Relaxed structures from a DFT study of interstitial Ta in MoSi2 (P6222)

They can include metastable forms and reference structures, such as a clean host or a free molecule. Learned potentials proposed many of the starting structures, and made any amorphous part.

A periodic cell (Mo24Si48Ta, charge +1), relaxed in DD-RSH-CAM:
73
Lattice="0 -7.9397 -6.5772 0 -7.9397 6.5772 -9.1679 0 -6.5772" pbc="T T T"
Si -8.022 -8.611 -10.956
Mo -8.056 -9.973 -8.783
Si -5.702 -8.616 -8.778
Si -8.064 -7.325 -8.773
Mo -5.741 -5.962 -8.781
Si -8.005 -4.625 -8.757
Si -6.876 -10.647 -6.612
Si -4.591 -9.255 -6.616
Mo -6.874 -7.977 -6.623
Mo -2.334 -7.903 -6.572
Si -9.158 -6.676 -6.591
Si -4.603 -6.666 -6.601
Si -6.881 -5.265 -6.603
Mo -4.598 -3.974 -6.573
Mo -9.163 -3.934 -6.581
Si -6.857 -13.204 -6.539
Si -6.844 -2.67 -6.547
Si -9.142 -1.312 -6.522
Si -8.05 -8.754 -4.578
Si -3.438 -11.242 -4.453
Si -5.676 -7.306 -4.452
Mo -7.987 -5.944 -4.503
Si -5.686 -15.248 -4.357
Si -5.738 -12.582 -4.39
Si -7.976 -11.281 -4.367
Mo -5.728 -9.95 -4.427
Mo -1.159 -9.937 -4.396
Si -3.491 -8.619 -4.41
Mo -3.397 -5.965 -4.371
Si -5.727 -4.636 -4.383
Si -7.982 -3.343 -4.39
Si -3.441 -3.326 -4.371
Mo -8.054 -13.89 -4.338
Mo -5.679 -2.055 -4.308
Si -1.177 -4.467 -4.171
Si -1.238 -7.502 -4.074
Si -7.561 -7.546 -2.743
Mo -1.304 -13.804 -2.368
Si -3.536 -12.517 -2.354
Si -3.476 -15.21 -2.237
Si -5.787 -11.275 -2.202
Si -1.196 -11.288 -2.238
Mo -7.985 -9.928 -2.211
Mo -3.438 -9.949 -2.214
Si -3.449 -7.297 -2.179
Mo -5.723 -6.004 -2.215
Si -8.057 -4.683 -2.223
Si -3.412 -4.617 -2.186
Si -5.778 -3.369 -2.191
Mo -3.405 -1.976 -2.186
Si -5.59 -8.7 -2.095
Si -1.142 -8.717 -2.08
Mo -1.155 -5.963 -2.129
Si -1.154 -3.223 -2.106
Ta -8.659 -6.87 -0.849
Si -2.55 -13.129 -0.294
Si -2.276 -10.612 0.012
Si -0.023 -9.303 -0.032
Mo -2.27 -7.98 0.017
Si -4.563 -6.703 0.008
Si -2.312 -5.259 -0.018
Mo -4.601 -3.978 -0.027
Si -2.29 -2.638 -0.007
Mo -0.018 -11.905 0.053
Si -4.524 -9.311 0.065
Mo -6.678 -8.103 0.132
Si -0.886 -14.062 0.84
Mo -3.484 -5.945 2.121
Si -1.189 -4.6 2.116
Mo -1.143 -9.909 2.207
Si -3.438 -8.599 2.207
Si -1.13 -7.278 2.168
Si -1.095 -8.507 4.38
